Monoclinic Na4Eu2SiAs4 from first principles

The starting structure is Materials Project mp-1221214.

VASP relaxed the atoms and the lattice in PBE+U, with PBE PAW potentials (Na_pv, Si, As, Eu), a 520 eV cutoff, Gaussian smearing of 0.1 eV, U = 6 eV on Eu f and 3×3×4 k-points along the computed cell's own vectors. The spins are collinear and spin–orbit coupling is left out, so no moment has an orbital part. An atom's moment is the part within a sphere round it, so the atoms' moments needn't add up to the cell's. In a test, a search of spin orders like the one below ended with antiparallel spins for three in four known antiferromagnets, and with parallel ones for seven in eight ferromagnets.

Computing times, on virtual CPUs of a shared Intel Xeon server
Method | k-points | Work | Runs | Total CPU time
PBE+U (VASP) | 3×3×4 | 1 cell of 22 atoms, relaxed | 7 | 49 h
A total includes any relaxation, mostly from another method's geometry, and further runs for band edges, spin states, other properties or references, whose cells and meshes can differ.

The PBE+U formation energy is against the pure elements, each relaxed by the same method, and has no fitted corrections. In a test on known compounds, such values lay typically 0.05 eV per atom from measured enthalpies, and over 0.18 in one case of ten. It doesn't show whether the crystal is stable against other compounds.

Property | Method and value
Net spin moment of the 22-atom cell | PBE+U gives 14.00 μB
Formation energy | PBE+U gives −0.684 eV/atom
Volume | PBE+U gives 26.76 Å³ per atom

In PBE+U the state given has antiparallel spins that don't cancel, and a gap at the computed k-points. Its spins started with sizes of 7 μB on Eu. The crystal was first relaxed from a start with parallel spins, and two other patterns of signs were then tried at that geometry. The lower lay 1 meV per atom of Eu below the first state, so it was relaxed in its turn and is the one given. The first had parallel spins, with a net moment of 28.00 μB for this cell. So small a difference leaves the true order open. The relaxation kept the symmetry of the atoms and their starting spins. Any distortions of under 0.02 Å were then averaged out.

The crystal is monoclinic (Cc). Its 22-atom cell in fractional coordinates:
a, b, c = 9.566, 9.566, 7.418 Å; α, β, γ = 90.68°, 90.68°, 119.84°
Na 0.9439 0.473 0.6158
Na 0.473 0.9439 0.1158
Na 0.7178 0.8632 0.8232
Na 0.1352 0.2902 0.781
Na 0.1418 0.8461 0.7954
Na 0.2902 0.1352 0.281
Na 0.8632 0.7178 0.3232
Na 0.8461 0.1418 0.2954
Si 0.3296 0.6625 0.5035
Si 0.6625 0.3296 0.0035
As 0.3371 0.6616 0.8316
As 0.6616 0.3371 0.3316
As 0.3862 0.1962 0.8921
As 0.8068 0.6131 0.9139
As 0.808 0.2002 0.9037
As 0.6131 0.8068 0.4139
As 0.1962 0.3862 0.3921
As 0.2002 0.808 0.4037
Eu 0.528 0.0492 0.6184
Eu 0.5296 0.4809 0.6225
Eu 0.0492 0.528 0.1184
Eu 0.4809 0.5296 0.1225

Spin moments in μB, in the same order of atoms:
PBE+U: 0.00 0.00 0.00 0.00 0.00 0.00 0.00 0.00 0.00 0.00 −0.01 −0.02 −0.03 −0.01 0.00 −0.02 −0.01 0.00 6.74 6.74 −6.74 6.74